Relaxed structures: PdIn

The outermost plane of In on both faces of a (110) film of PdIn was replaced by Mg, Al or Mn. The film has 12 atoms in its cell. They relaxed, at the in-plane lattice that an earlier step gave it.

A (110) film of PdIn, about 14 Å thick, relaxed in PBEsol (Quantum ESPRESSO):
12
Lattice="3.244 0 0 0 4.5877 0 0 0 24.4868" pbc="T T F"
In 0 2.294 6.369
Pd 1.622 0 6.624
In 0 0 8.782
Pd 1.622 2.294 8.85
Pd 1.622 0 11.094
In 0 2.294 11.098
In 0 0 13.389
Pd 1.622 2.294 13.393
Pd 1.622 0 15.636
In 0 2.294 15.704
Pd 1.622 2.294 17.863
In 0 0 18.118

A (110) film of PdIn, about 14 Å thick, with Mg for the outermost In, relaxed in PBEsol (Quantum ESPRESSO):
12
Lattice="3.244 0 0 0 4.5877 0 0 0 24.7516" pbc="T T F"
Mg 0 2.294 6.605
Pd 1.622 0 6.822
In 0 0 8.919
Pd 1.622 2.294 8.945
Pd 1.622 0 11.178
In 0 2.294 11.242
In 0 0 13.51
Pd 1.622 2.294 13.574
Pd 1.622 0 15.807
In 0 2.294 15.832
Pd 1.622 2.294 17.93
Mg 0 0 18.147

A (110) film of PdIn, about 14 Å thick, with Al for the outermost In, relaxed in PBEsol (Quantum ESPRESSO):
12
Lattice="3.244 0 0 0 4.5877 0 0 0 24.7516" pbc="T T F"
Pd 1.622 0 6.822
Al 0 2.294 6.801
Pd 1.622 2.294 8.867
In 0 0 8.959
Pd 1.622 0 11.242
In 0 2.294 11.213
In 0 0 13.538
Pd 1.622 2.294 13.51
In 0 2.294 15.793
Pd 1.622 0 15.885
Pd 1.622 2.294 17.929
Al 0 0 17.951
